Relaxed structures: RuRh

Films of RuRh with (100) faces were cut to different thicknesses. Each has the bulk's composition, and bare surfaces. Indices refer to the conventional cell of the ordered crystal (C2). On the hexagonal axes of the simpler crystal in which Ru and Rh aren't told apart, (100) is of the type {11-22}. The in-plane lattice was held at the bulk's, and all atoms relaxed.

RuRh (C2), relaxed in PBEsol (Quantum ESPRESSO):
{"group": "C2", "cell": {"a": 8.076, "b": 4.662, "c": 5.043, "beta": 122.07}, "sites": [["Rh", "2a", 0, 0.7508, 0], ["Rh", "4c", 0.1659, 0.4158, 0.4992], ["Ru", "2b", 0, 0.9175, 0.5], ["Ru", "4c", 0.1676, 0.25, 0.0017]]}

The (100) surface of RuRh (C2), 5.7 Å film, relaxed in PBEsol (Quantum ESPRESSO):
10
Lattice="5.0429 0 0 0 4.6617 0 0 0 17.5782" pbc="T T F"
Rh 3.237 1.936 6.609
Ru 0.711 1.183 6.686
Ru 1.412 3.495 7.596
Rh 3.958 4.247 7.612
Rh 2.144 1.164 8.789
Ru 4.665 1.967 8.789
Ru 2.876 3.495 9.983
Rh 0.33 4.247 9.966
Ru 3.577 1.183 10.892
Rh 1.051 1.936 10.969

The (100) surface of RuRh (C2), 9.1 Å film, relaxed in PBEsol (Quantum ESPRESSO):
16
Lattice="5.0429 0 0 0 4.6617 0 0 0 21.0036" pbc="T T F"
Rh 3.255 1.927 6.61
Ru 0.711 1.185 6.693
Ru 1.416 3.491 7.592
Rh 3.954 4.238 7.619
Rh 2.176 1.162 8.798
Ru 4.686 1.967 8.814
Ru 2.845 3.497 9.923
Rh 0.318 4.284 9.924
Ru 3.586 1.166 11.081
Rh 1.07 1.953 11.08
Rh 4.255 3.493 12.206
Ru 1.745 4.298 12.19
Ru 5.015 1.16 13.412
Rh 2.477 1.907 13.385
Ru 0.677 3.516 14.311
Rh 3.176 4.258 14.394

The (100) surface of RuRh (C2), 12.6 Å film, relaxed in PBEsol (Quantum ESPRESSO):
22
Lattice="5.0429 0 0 0 4.6617 0 0 0 24.429" pbc="T T F"
Rh 3.26 1.929 6.606
Ru 0.72 1.182 6.686
Ru 1.423 3.493 7.599
Rh 3.961 4.24 7.619
Rh 2.175 1.164 8.79
Ru 4.685 1.962 8.803
Ru 2.853 3.499 9.932
Rh 0.332 4.28 9.923
Ru 3.58 1.162 11.061
Rh 1.058 1.941 11.075
Rh 4.287 3.501 12.214
Ru 1.766 4.279 12.214
Ru 4.995 1.162 13.368
Rh 2.474 1.941 13.354
Ru 0.679 3.499 14.497
Rh 3.2 4.28 14.506
Rh 1.357 1.164 15.639
Ru 3.889 1.962 15.626
Ru 2.109 3.493 16.83
Rh 4.614 4.24 16.81
Ru 2.812 1.182 17.743
Rh 0.271 1.929 17.823
